Relaxed structures: LuTaO4

The amount of Ag in LuTaO4 was varied, by putting it in place of one Lu atom in cells of 48 and 24 atoms. In each cell the atoms and the lattice relaxed.

Ag substituting for Lu in LuTaO4 (C2/c), 12.5% Ag, relaxed in HSE06:
{"group": "C2", "cell": {"a": 15.378, "b": 10.936, "c": 7.652, "beta": 117.03}, "sites": [["Ag", "2b", 0, 0.4864, 0.5], ["Lu", "2a", 0, 0.9485, 0], ["Lu", "4c", 0.123, 0.1807, 0.3755], ["Lu", "4c", 0.1249, 0.6814, 0.8796], ["Lu", "4c", 0.2492, 0.4463, 0.2474], ["O", "4c", 0.0016, 0.3388, 0.2337], ["O", "4c", 0.0028, 0.8459, 0.7398], ["O", "4c", 0.0234, 0.6072, 0.3029], ["O", "4c", 0.0238, 0.1014, 0.821], ["O", "4c", 0.1023, 0.0204, 0.5585], ["O", "4c", 0.1024, 0.5209, 0.0572], ["O", "4c", 0.1239, 0.783, 0.1368], ["O", "4c", 0.1272, 0.7773, 0.6147], ["O", "4c", 0.1328, 0.2805, 0.1201], ["O", "4c", 0.1338, 0.2716, 0.6499], ["O", "4c", 0.1383, 0.5153, 0.6836], ["O", "4c", 0.1519, 0.0206, 0.1984], ["O", "4c", 0.2269, 0.6039, 0.4325], ["O", "4c", 0.2293, 0.1003, 0.9455], ["O", "4c", 0.2438, 0.8451, 0.0065], ["O", "4c", 0.2482, 0.345, 0.5104], ["Ta", "2a", 0, 0.4108, 0], ["Ta", "2b", 0, 0.9118, 0.5], ["Ta", "4c", 0.126, 0.2118, 0.8793], ["Ta", "4c", 0.1279, 0.7162, 0.3768], ["Ta", "4c", 0.2484, 0.4079, 0.7494]]}

Ag substituting for Lu in LuTaO4 (C2/c), 12.5% Ag, relaxed in PBEsol:
{"group": "C2", "cell": {"a": 15.359, "b": 10.855, "c": 7.612, "beta": 117.18}, "sites": [["Ag", "2b", 0, 0.4827, 0.5], ["Lu", "2a", 0, 0.9479, 0], ["Lu", "4c", 0.1232, 0.181, 0.3759], ["Lu", "4c", 0.1249, 0.6812, 0.8788], ["Lu", "4c", 0.2494, 0.4458, 0.2484], ["O", "4c", 0.0021, 0.3389, 0.2364], ["O", "4c", 0.0035, 0.8456, 0.7414], ["O", "4c", 0.0231, 0.6054, 0.2998], ["O", "4c", 0.0231, 0.1001, 0.82], ["O", "4c", 0.1029, 0.0225, 0.559], ["O", "4c", 0.1032, 0.5227, 0.0576], ["O", "4c", 0.1226, 0.784, 0.1338], ["O", "4c", 0.1276, 0.7778, 0.6156], ["O", "4c", 0.1327, 0.2815, 0.1215], ["O", "4c", 0.1339, 0.2722, 0.6494], ["O", "4c", 0.1397, 0.517, 0.6878], ["O", "4c", 0.1505, 0.0231, 0.1979], ["O", "4c", 0.2278, 0.6024, 0.432], ["O", "4c", 0.2297, 0.0973, 0.9466], ["O", "4c", 0.243, 0.8433, 0.0034], ["O", "4c", 0.2476, 0.3451, 0.5098], ["Ta", "2a", 0, 0.412, 0], ["Ta", "2b", 0, 0.9126, 0.5], ["Ta", "4c", 0.1263, 0.2111, 0.8798], ["Ta", "4c", 0.1276, 0.7156, 0.3757], ["Ta", "4c", 0.2491, 0.4091, 0.7515]]}

Ag substituting for Lu in LuTaO4 (C2/c), 12.5% Ag, relaxed in r2SCAN:
{"group": "C2", "cell": {"a": 15.419, "b": 10.906, "c": 7.624, "beta": 117.07}, "sites": [["Ag", "2b", 0, 0.4811, 0.5], ["Lu", "2a", 0, 0.9475, 0], ["Lu", "4c", 0.1233, 0.1815, 0.3759], ["Lu", "4c", 0.1247, 0.6818, 0.8787], ["Lu", "4c", 0.2494, 0.4453, 0.2481], ["O", "4c", 0.0027, 0.3395, 0.2352], ["O", "4c", 0.0039, 0.8464, 0.7407], ["O", "4c", 0.023, 0.6066, 0.3003], ["O", "4c", 0.0231, 0.1009, 0.8197], ["O", "4c", 0.1029, 0.0218, 0.5595], ["O", "4c", 0.1032, 0.5219, 0.0581], ["O", "4c", 0.1224, 0.7832, 0.1352], ["O", "4c", 0.1282, 0.7772, 0.6152], ["O", "4c", 0.1331, 0.2719, 0.6497], ["O", "4c", 0.1334, 0.2805, 0.1207], ["O", "4c", 0.1397, 0.5163, 0.6869], ["O", "4c", 0.1506, 0.022, 0.1972], ["O", "4c", 0.2276, 0.6029, 0.433], ["O", "4c", 0.2298, 0.0987, 0.9465], ["O", "4c", 0.2424, 0.8445, 0.0045], ["O", "4c", 0.2472, 0.3452, 0.5101], ["Ta", "2a", 0, 0.413, 0], ["Ta", "2b", 0, 0.9135, 0.5], ["Ta", "4c", 0.1262, 0.2103, 0.8795], ["Ta", "4c", 0.1277, 0.7146, 0.3761], ["Ta", "4c", 0.249, 0.4095, 0.7507]]}

Ag substituting for Lu in LuTaO4 (C2/c), 12.5% Ag, relaxed in r2SCAN+D3(BJ)-ATM:
{"group": "C2", "cell": {"a": 15.401, "b": 10.872, "c": 7.609, "beta": 117.1}, "sites": [["Ag", "2b", 0, 0.4809, 0.5], ["Lu", "2a", 0, 0.9473, 0], ["Lu", "4c", 0.1232, 0.1816, 0.3759], ["Lu", "4c", 0.1247, 0.6817, 0.8785], ["Lu", "4c", 0.2494, 0.4453, 0.2482], ["O", "4c", 0.0027, 0.3396, 0.2357], ["O", "4c", 0.0039, 0.8461, 0.7408], ["O", "4c", 0.0229, 0.6058, 0.2999], ["O", "4c", 0.0229, 0.1004, 0.8191], ["O", "4c", 0.103, 0.0223, 0.5599], ["O", "4c", 0.1034, 0.5225, 0.0585], ["O", "4c", 0.1223, 0.7833, 0.1348], ["O", "4c", 0.1281, 0.7774, 0.6152], ["O", "4c", 0.133, 0.2722, 0.6494], ["O", "4c", 0.1332, 0.2808, 0.1207], ["O", "4c", 0.1396, 0.5168, 0.6867], ["O", "4c", 0.1504, 0.0226, 0.1969], ["O", "4c", 0.2278, 0.6023, 0.4333], ["O", "4c", 0.2298, 0.0981, 0.947], ["O", "4c", 0.2425, 0.8442, 0.0043], ["O", "4c", 0.2473, 0.3451, 0.5101], ["Ta", "2a", 0, 0.4132, 0], ["Ta", "2b", 0, 0.9136, 0.5], ["Ta", "4c", 0.1261, 0.2102, 0.8794], ["Ta", "4c", 0.1276, 0.7144, 0.376], ["Ta", "4c", 0.2491, 0.4098, 0.7509]]}

Ag substituting for Lu in LuTaO4 (C2/c), 25% Ag, relaxed in HSE06:
24
Lattice="-0.1639 -5.4984 -3.8339 -0.1639 5.4984 -3.8339 6.8245 0 0.0353" pbc="T T T"
O 4.052 -0.381 -6.762
Ta 2.272 1.075 -6.696
O 0.493 -0.381 -6.63
O 2.007 -2.275 -5.012
O 5.48 3.179 -4.98
O 2.348 0.312 -4.901
Ta 0.595 -1.061 -4.811
Lu 4.027 -1.429 -4.718
O 5.721 0.379 -4.683
O 6.053 -2.319 -4.543
O 2.701 3.223 -4.546
O 3.826 -3.22 -3.186
O 0.518 2.198 -3.224
O 0.552 -0.44 -2.981
Ag 2.436 1.909 -2.862
Lu 5.849 -4.019 -2.844
Ta 5.849 1.012 -2.844
O 4.321 -0.44 -2.744
O 1.047 -3.22 -2.539
O 4.355 2.198 -2.5
Lu 0.845 -1.429 -1.006
O 5.976 0.379 -1.006
Ta 4.278 -1.061 -0.913
O 2.524 0.312 -0.823

Ag substituting for Lu in LuTaO4 (C2/c), 25% Ag, relaxed in PBEsol:
24
Lattice="-0.1532 -5.4594 -3.806 -0.1532 5.4594 -3.806 6.8239 0 0.0161" pbc="T T T"
O 4.065 -0.367 -6.718
Ta 2.291 1.084 -6.654
O 0.516 -0.367 -6.591
O 2.033 -2.264 -4.963
O 5.497 3.126 -4.961
O 2.374 0.317 -4.853
Ta 0.609 -1.063 -4.772
Lu 4.046 -1.422 -4.702
O 5.721 0.361 -4.676
O 6.061 -2.333 -4.526
O 2.702 3.195 -4.54
O 3.846 -3.177 -3.176
O 0.512 2.206 -3.23
O 0.571 -0.431 -2.95
Lu 5.856 -3.997 -2.84
Ta 5.856 1.026 -2.84
Ag 2.444 1.859 -2.848
O 4.317 -0.431 -2.747
O 1.042 -3.177 -2.52
O 4.376 2.206 -2.467
Lu 0.842 -1.422 -0.995
O 5.991 0.361 -1.005
Ta 4.279 -1.063 -0.925
O 2.514 0.317 -0.844

Ag substituting for Lu in LuTaO4 (C2/c), 25% Ag, relaxed in r2SCAN:
24
Lattice="-0.155 -5.4859 -3.8145 -0.155 5.4859 -3.8145 6.8501 0 0.0182" pbc="T T T"
O 4.087 -0.378 -6.74
Ta 2.298 1.099 -6.668
O 0.508 -0.378 -6.597
O 2.04 -2.263 -4.978
O 5.517 3.154 -4.97
O 2.387 0.326 -4.875
Ta 0.611 -1.077 -4.784
Lu 4.059 -1.423 -4.711
O 5.738 0.37 -4.677
O 6.083 -2.332 -4.534
O 2.71 3.223 -4.544
O 3.859 -3.2 -3.178
O 0.511 2.207 -3.227
O 0.578 -0.437 -2.965
Ag 2.453 1.851 -2.854
Lu 5.878 -4.022 -2.845
Ta 5.878 1.027 -2.845
O 4.327 -0.437 -2.743
O 1.046 -3.2 -2.53
O 4.394 2.207 -2.481
Lu 0.846 -1.423 -0.997
O 6.018 0.37 -1.013
Ta 4.294 -1.077 -0.924
O 2.518 0.326 -0.833

Ag substituting for Lu in LuTaO4 (C2/c), 25% Ag, relaxed in r2SCAN+D3(BJ)-ATM:
24
Lattice="-0.1526 -5.4656 -3.8066 -0.1526 5.4656 -3.8066 6.8415 0 0.0142" pbc="T T T"
O 4.084 -0.375 -6.728
Ta 2.299 1.097 -6.656
O 0.513 -0.375 -6.584
O 2.04 -2.265 -4.964
O 5.514 3.135 -4.958
O 2.387 0.323 -4.864
Ta 0.614 -1.074 -4.773
Lu 4.056 -1.418 -4.705
O 5.733 0.367 -4.672
O 6.077 -2.331 -4.533
O 2.709 3.201 -4.542
O 3.859 -3.182 -3.172
O 0.514 2.205 -3.224
O 0.58 -0.431 -2.957
Lu 5.872 -4.007 -2.842
Ta 5.872 1.029 -2.842
Ag 2.451 1.844 -2.85
O 4.322 -0.431 -2.742
O 1.043 -3.182 -2.527
O 4.388 2.205 -2.475
Lu 0.846 -1.418 -0.994
O 6.011 0.367 -1.013
Ta 4.289 -1.074 -0.926
O 2.516 0.323 -0.836
